Relaxed structures: TiNbSb

Films of TiNbSb with (100) faces were cut to different thicknesses. Each has the bulk's composition, and bare surfaces. The in-plane lattice was held at the bulk's, and all atoms relaxed.

The (100) surface of TiNbSb (I4mm), 3.5 Å film, relaxed in r2SCAN (VASP):
6
Lattice="8.875 0 0 0 3.5456 0 0 0 14.7517" pbc="T T F"
Ti 4.539 1.773 6.625
Sb 7.365 1.773 6.554
Nb 1.316 1.773 6.655
Ti 0.102 0 8.127
Nb 5.753 0 8.096
Sb 2.928 0 8.198

The (100) surface of TiNbSb (I4mm), 3.5 Å film, relaxed in PBEsol (GPAW):
6
Lattice="8.8317 0 0 0 3.5009 0 0 0 14.7517" pbc="T T F"
Sb 7.339 1.75 6.503
Ti 4.504 1.75 6.604
Nb 1.313 1.75 6.675
Ti 0.088 0 8.148
Nb 5.729 0 8.076
Sb 2.923 0 8.249

The (100) surface of TiNbSb (I4mm), 5.3 Å film, relaxed in r2SCAN (VASP):
9
Lattice="8.875 0 0 0 3.5456 0 0 0 16.5034" pbc="T T F"
Sb 7.347 1.773 6.279
Ti 4.595 1.773 6.583
Nb 1.321 1.773 6.963
Sb 3.087 0 8.252
Nb 5.856 0 8.252
Ti 8.629 0 8.252
Nb 1.321 1.773 9.54
Ti 4.595 1.773 9.92
Sb 7.347 1.773 10.225

The (100) surface of TiNbSb (I4mm), 5.3 Å film, relaxed in PBEsol (GPAW):
9
Lattice="8.8317 0 0 0 3.5009 0 0 0 16.5034" pbc="T T F"
Sb 7.311 1.75 6.302
Ti 4.555 1.75 6.596
Nb 1.319 1.75 6.963
Sb 3.078 0 8.252
Nb 5.841 0 8.252
Ti 8.592 0 8.252
Nb 1.319 1.75 9.541
Ti 4.555 1.75 9.907
Sb 7.311 1.75 10.201

The (100) surface of TiNbSb (I4mm), 7.0 Å film, relaxed in r2SCAN (VASP):
12
Lattice="8.875 0 0 0 3.5456 0 0 0 18.2551" pbc="T T F"
Sb 7.379 1.773 6.409
Nb 1.346 1.773 6.643
Ti 4.487 1.773 6.636
Ti 0.003 0 8.227
Sb 2.919 0 8.208
Nb 5.868 0 8.211
Nb 1.431 1.773 10.044
Ti 4.441 1.773 10.028
Sb 7.357 1.773 10.048
Ti 0.05 0 11.619
Nb 5.783 0 11.613
Sb 2.942 0 11.846

The (100) surface of TiNbSb (I4mm), 7.0 Å film, relaxed in PBEsol (GPAW):
12
Lattice="8.8317 0 0 0 3.5009 0 0 0 18.2551" pbc="T T F"
Sb 7.346 1.75 6.415
Nb 1.348 1.75 6.682
Ti 4.451 1.75 6.657
Ti 0 0 8.24
Sb 2.912 0 8.236
Nb 5.838 0 8.22
Nb 1.422 1.75 10.035
Ti 4.416 1.75 10.015
Sb 7.328 1.75 10.019
Ti 0.036 0 11.598
Nb 5.764 0 11.574
Sb 2.93 0 11.84

The (100) surface of TiNbSb (I4mm), 8.8 Å film, relaxed in r2SCAN (VASP):
15
Lattice="8.875 0 0 0 3.5456 0 0 0 20.0068" pbc="T T F"
Sb 7.358 1.773 6.408
Nb 1.327 1.773 6.623
Ti 4.519 1.773 6.599
Ti 0.024 0 8.219
Sb 2.926 0 8.178
Nb 5.837 0 8.242
Nb 1.502 1.773 10.003
Ti 4.365 1.773 10.003
Sb 7.376 1.773 10.003
Ti 0.024 0 11.788
Sb 2.926 0 11.829
Nb 5.837 0 11.765
Nb 1.327 1.773 13.384
Ti 4.519 1.773 13.408
Sb 7.358 1.773 13.599

The (100) surface of TiNbSb (I4mm), 8.8 Å film, relaxed in PBEsol (GPAW):
15
Lattice="8.8317 0 0 0 3.5009 0 0 0 20.0068" pbc="T T F"
Sb 7.327 1.75 6.438
Ti 4.497 1.75 6.638
Nb 1.316 1.75 6.661
Ti 0.025 0 8.242
Sb 2.914 0 8.2
Nb 5.804 0 8.264
Nb 1.49 1.75 10.003
Ti 4.347 1.75 10.003
Sb 7.341 1.75 10.003
Nb 5.804 0 11.743
Ti 0.025 0 11.765
Sb 2.914 0 11.807
Nb 1.316 1.75 13.346
Ti 4.497 1.75 13.369
Sb 7.327 1.75 13.569
